Pb2Zr2N3I3 (Pmm2)

This crystal was modelled from Pb2Zr2N3Cl3 (Pmm2; itself made from PbTiO3 by substitution) by replacing Cl by I.

We optimised the atoms and lattice with plane-wave PBE, keeping the symmetry.

Computing times, on virtual CPUs of a shared Intel Xeon (Granite Rapids) server
Method | k-points | One run
PBE | 7×3×8 | 4.7 min on 1 CPU
r2SCAN | 7×3×8 | 5.4 min on 1 CPU
HSE06 | 4×2×4 | 14 min on 2 CPUs
One run is the wall time to compute the 10-atom cell from scratch, at fixed geometry with those k-points, plus any analysis of its bands, orbitals and charges, which differs between methods.

An atom moved by 1.7 Å as the cell relaxed, so its bonds may not be those that it was built with. A machine-learned potential finds that this structure, once disturbed, distorts and gains at least 226 meV per atom. The density of states is a broadened average over interpolated bands, and can be 20% or more from the value at the Fermi level itself. The formation energy's elemental references include the I2 molecule.

The crystal is orthorhombic (Pmm2). Its primitive cell in POSCAR format:
Pb2Zr2N3I3
1.0
4.8099 0 0
0 14.1321 0
0 0 4.169
N I Zr Pb
3 3 2 2
Direct
0.5 0.3446 0.8665
0.5 0.5 0.3664
0.5 0.6554 0.8665
0.5 0 0.8385
0 0.2299 0.3732
0 0.7701 0.3732
0.5 0.3592 0.366
0.5 0.6408 0.366
0 0 0.3369
0 0.5 0.8664

Method | Formation energy (eV/atom) | Volume per atom (Å³) | Density of states at E_F (states/eV per atom)
PBE | −0.343 | 28.34 | 0.43

It has no band gap in PBE, and the states at the Fermi level are mainly N p. The machine-learned potential PET-MAD-S 1.6 has no result, as it relaxes the crystal to another structure.